Relaxed structures: PdIn

In PdIn, one Pd atom in 16 was replaced by Mn, Fe or Sn. All runs used one cell of 32 atoms, in which the atoms and the lattice relaxed.

PdIn (Pm-3m), relaxed in r2SCAN+rVV10:
{"group": "Pm-3m", "cell": {"a": 3.252}, "sites": [["In", "1b", 0.5, 0.5, 0.5], ["Pd", "1a", 0, 0, 0]]}

Mn substituting for Pd in PdIn (Pm-3m), 1 in 16, spin-polarized, relaxed in r2SCAN:
{"group": "Fm-3m", "cell": {"a": 13.091}, "sites": [["In", "32f", 0.1244, 0.1244, 0.3756], ["In", "32f", 0.1268, 0.1268, 0.1268], ["Mn", "4a", 0, 0, 0], ["Pd", "4b", 0, 0, 0.5], ["Pd", "8c", 0.25, 0.25, 0.25], ["Pd", "24d", 0, 0.25, 0.25], ["Pd", "24e", 0, 0, 0.2454]]}

Mn substituting for Pd in PdIn (Pm-3m), 1 in 16, spin-polarized, relaxed in PBEsol:
{"group": "Fm-3m", "cell": {"a": 12.982}, "sites": [["In", "32f", 0.1243, 0.1243, 0.1243], ["In", "32f", 0.1254, 0.1254, 0.3746], ["Mn", "4a", 0, 0, 0], ["Pd", "4b", 0, 0, 0.5], ["Pd", "8c", 0.25, 0.25, 0.25], ["Pd", "24d", 0, 0.25, 0.25], ["Pd", "24e", 0, 0, 0.2507]]}

Mn substituting for Pd in PdIn (Pm-3m), 1 in 16, spin-polarized, relaxed in r2SCAN+rVV10:
{"group": "Fm-3m", "cell": {"a": 13.024}, "sites": [["In", "32f", 0.1246, 0.1246, 0.3754], ["In", "32f", 0.1265, 0.1265, 0.1265], ["Mn", "4a", 0, 0, 0], ["Pd", "4b", 0, 0, 0.5], ["Pd", "8c", 0.25, 0.25, 0.25], ["Pd", "24d", 0, 0.25, 0.25], ["Pd", "24e", 0, 0, 0.2464]]}

Fe substituting for Pd in PdIn (Pm-3m), 1 in 16, spin-polarized, relaxed in r2SCAN:
{"group": "Fm-3m", "cell": {"a": 13.055}, "sites": [["Fe", "4a", 0, 0, 0], ["In", "32f", 0.1238, 0.1238, 0.1238], ["In", "32f", 0.1253, 0.1253, 0.3747], ["Pd", "4b", 0, 0, 0.5], ["Pd", "8c", 0.25, 0.25, 0.25], ["Pd", "24d", 0, 0.25, 0.25], ["Pd", "24e", 0, 0, 0.2511]]}

Fe substituting for Pd in PdIn (Pm-3m), 1 in 16, spin-polarized, relaxed in PBEsol:
{"group": "Fm-3m", "cell": {"a": 12.965}, "sites": [["Fe", "4a", 0, 0, 0], ["In", "32f", 0.1234, 0.1234, 0.1234], ["In", "32f", 0.1252, 0.1252, 0.3748], ["Pd", "4b", 0, 0, 0.5], ["Pd", "8c", 0.25, 0.25, 0.25], ["Pd", "24d", 0, 0.25, 0.25], ["Pd", "24e", 0, 0, 0.2501]]}

Fe substituting for Pd in PdIn (Pm-3m), 1 in 16, spin-polarized, relaxed in r2SCAN+rVV10:
{"group": "Fm-3m", "cell": {"a": 12.992}, "sites": [["Fe", "4a", 0, 0, 0], ["In", "32f", 0.1238, 0.1238, 0.1238], ["In", "32f", 0.1253, 0.1253, 0.3747], ["Pd", "4b", 0, 0, 0.5], ["Pd", "8c", 0.25, 0.25, 0.25], ["Pd", "24d", 0, 0.25, 0.25], ["Pd", "24e", 0, 0, 0.251]]}

Sn substituting for Pd in PdIn (Pm-3m), 1 in 16, relaxed in r2SCAN:
{"group": "Fm-3m", "cell": {"a": 13.185}, "sites": [["In", "32f", 0.1232, 0.1232, 0.3768], ["In", "32f", 0.1311, 0.1311, 0.1311], ["Pd", "4b", 0, 0, 0.5], ["Pd", "8c", 0.25, 0.25, 0.25], ["Pd", "24d", 0, 0.25, 0.25], ["Pd", "24e", 0, 0, 0.2471], ["Sn", "4a", 0, 0, 0]]}

Sn substituting for Pd in PdIn (Pm-3m), 1 in 16, relaxed in PBEsol:
{"group": "Fm-3m", "cell": {"a": 13.112}, "sites": [["In", "32f", 0.1233, 0.1233, 0.3767], ["In", "32f", 0.1309, 0.1309, 0.1309], ["Pd", "4b", 0, 0, 0.5], ["Pd", "8c", 0.25, 0.25, 0.25], ["Pd", "24d", 0, 0.25, 0.25], ["Pd", "24e", 0, 0, 0.2472], ["Sn", "4a", 0, 0, 0]]}

Sn substituting for Pd in PdIn (Pm-3m), 1 in 16, relaxed in r2SCAN+rVV10:
{"group": "Fm-3m", "cell": {"a": 13.117}, "sites": [["In", "32f", 0.1233, 0.1233, 0.3767], ["In", "32f", 0.131, 0.131, 0.131], ["Pd", "4b", 0, 0, 0.5], ["Pd", "8c", 0.25, 0.25, 0.25], ["Pd", "24d", 0, 0.25, 0.25], ["Pd", "24e", 0, 0, 0.247], ["Sn", "4a", 0, 0, 0]]}
